Relaxed structures: HfZrO4

One point defect at a time was put into HfZrO4: Zr vacancy; Zr-on-Hf antisite. The perfect cell has 24 atoms. Its lattice was held, and the atoms relaxed.

HfZrO4 (I41/amd), relaxed in r2SCAN (VASP):
{"group": "I4_1/amd", "origin": 2, "cell": {"a": 5.063, "c": 10.124}, "sites": [["Hf", "4b", 0, 0.25, 0.375], ["O", "16f", 0.2472, 0, 0.5], ["Zr", "4a", 0, 0.25, 0.875]]}

A neutral Zr vacancy in HfZrO4 (I41/amd), 24-atom cell, spin-polarized, relaxed in r2SCAN (VASP):
{"group": "C222", "cell": {"a": 7.16, "b": 10.124, "c": 7.16}, "sites": [["Hf", "2a", 0, 0, 0], ["Hf", "2c", 0, 0.5, 0.5], ["Hf", "4k", 0.25, 0.25, 0.2442], ["O", "8l", 0.0012, 0.1246, 0.2528], ["O", "8l", 0.002, 0.3709, 0.2585], ["O", "8l", 0.2369, 0.1292, 0.0024], ["O", "8l", 0.2466, 0.3747, 0.4991], ["Zr", "2d", 0, 0, 0.5], ["Zr", "4k", 0.25, 0.25, 0.7577]]}

A neutral Zr vacancy in HfZrO4 (I41/amd), 24-atom cell, spin-polarized, relaxed in PBEsol (VASP) (doubtful):
{"group": "C222", "cell": {"a": 7.133, "b": 10.086, "c": 7.133}, "sites": [["Hf", "2a", 0, 0, 0], ["Hf", "2c", 0, 0.5, 0.5], ["Hf", "4k", 0.25, 0.25, 0.2436], ["O", "8l", 0.0011, 0.1238, 0.252], ["O", "8l", 0.0015, 0.3697, 0.262], ["O", "8l", 0.2363, 0.1291, 0.0021], ["O", "8l", 0.2493, 0.1248, 0.499], ["Zr", "2d", 0, 0, 0.5], ["Zr", "4k", 0.25, 0.25, 0.7585]]}

A neutral Zr-on-Hf antisite in HfZrO4 (I41/amd), 24-atom cell, relaxed in r2SCAN (VASP):
{"group": "C222", "cell": {"a": 7.16, "b": 10.124, "c": 7.16}, "sites": [["Hf", "2c", 0, 0.5, 0.5], ["Hf", "4k", 0.25, 0.25, 0.2506], ["O", "8l", 0.0014, 0.3752, 0.2518], ["O", "8l", 0.0015, 0.1258, 0.2504], ["O", "8l", 0.2484, 0.3751, 0.4986], ["O", "8l", 0.2498, 0.3743, 0.0015], ["Zr", "2a", 0, 0, 0], ["Zr", "2b", 0, 0.5, 0], ["Zr", "2d", 0, 0, 0.5], ["Zr", "4k", 0.25, 0.25, 0.7493]]}

A neutral Zr-on-Hf antisite in HfZrO4 (I41/amd), 24-atom cell, relaxed in PBEsol (VASP):
{"group": "C222", "cell": {"a": 7.133, "b": 10.086, "c": 7.133}, "sites": [["Hf", "2c", 0, 0.5, 0.5], ["Hf", "4k", 0.25, 0.25, 0.2505], ["O", "8l", 0.0012, 0.3751, 0.2515], ["O", "8l", 0.0013, 0.1257, 0.2503], ["O", "8l", 0.2486, 0.3751, 0.4988], ["O", "8l", 0.2498, 0.3744, 0.0012], ["Zr", "2a", 0, 0, 0], ["Zr", "2b", 0, 0.5, 0], ["Zr", "2d", 0, 0, 0.5], ["Zr", "4k", 0.25, 0.25, 0.7495]]}
